Monoclinic Ca2SnF8 from first principles

Ca2SnF8 was modelled from Sr2SnF8 (C2/m) by replacing Sr by Ca.

Method
The geometry is from HSE06 (our DFT code, 420 eV cutoff) under symmetry constraints. Values from r2SCAN (our DFT code) and the machine-learned potential SevenNet-0 follow a separate relaxation.

Computing times, on virtual CPUs of a shared AMD EPYC server
Method | k-points | One run
HSE06 (our DFT code) | 4×4×6 | 63 s on 2 CPUs
r2SCAN (our DFT code) | 4×4×6 | 36 s on 1 CPU
MS-B86bl (VASP) | 4×4×6 | not given
MS2 (VASP) | 4×4×6 | not given
RS-DDH (our DFT code) | 2×2×3 | 30 s on 1 CPU
HSE06+BSE (VASP) | 3×3×5 | not given
SevenNet-0 | n/a | under 1 s on 1 CPU
One run is the wall time to compute the 11-atom cell from scratch, at fixed geometry with those k-points, plus any analysis of its bands, orbitals and charges, which differs between methods. One run of RS-DDH (our DFT code) leaves out the run for its permittivity. The time of a method with +BSE in its name includes its semilocal bands and screening, but not the run whose gap it borrows.

Structure
The crystal is monoclinic (C2/m). Its primitive cell in POSCAR format:
Ca2SnF8
1.0
4.8512 -3.6882 0.027
4.8512 3.6882 0.027
-1.4507 0 4.3357
F Ca Sn
8 2 1
Direct
0.1272 0.1272 0.7478
0.8728 0.8728 0.2522
0.4113 0.4113 0.1976
0.5887 0.5887 0.8024
0.946 0.317 0.2574
0.054 0.683 0.7426
0.683 0.054 0.7426
0.317 0.946 0.2574
0.3461 0.3461 0.6491
0.6539 0.6539 0.3509
0 0 0

Stability
At 0 K, HSE06 finds no imaginary vibration at the zone centre, though SevenNet-0 finds it unstable, with imaginary vibration in a supercell of 22 atoms (down to 33i cm⁻¹).

Properties
Property | Method and value
Band gap (eV) | HSE06 gives 7.17, r2SCAN gives 5.71
Formation energy (eV/atom) | HSE06 gives −3.407, r2SCAN gives −3.559, SevenNet-0 gives −3.248
Volume per atom (Å³) | HSE06 gives 14.13, r2SCAN gives 13.83, SevenNet-0 gives 14.53
Bulk modulus (GPa) | SevenNet-0 gives 57
Harmonic-mean electron mass (m_e) | r2SCAN gives 0.762
Shear modulus (GPa) | SevenNet-0 gives 24

In HSE06 the gap is direct. The hybrid RS-DDH in our DFT code disagrees on the band gap, giving 10.13 eV. Excitons were added by the Bethe-Salpeter equation (HSE06+BSE, in VASP), on PBEsol bands moved rigidly to the gap of HSE06. In tests, such excitons' binding energies lay up to 35% above those of published calculations. The ions are held still. In a polar crystal their screening weakens the real binding, at times severalfold if it is well under 1 eV. The equation's k-mesh and limited bands can put its refractive index 5% off, or 10% near the absorption edge. HSE06's gap is often 1 to 3 eV too narrow in a wide-gap crystal, and about 1 eV in a thin film, which puts the excitons too low by as much, and an index up to 15% too high. In HSE06+BSE, the lowest direct exciton's binding energy is 1.83 eV, the lowest bright exciton's energy is 5.55 eV and the mean refractive index at 589 nm is 1.54. The binding energy counts from the smallest direct gap, and that exciton is dark or weak.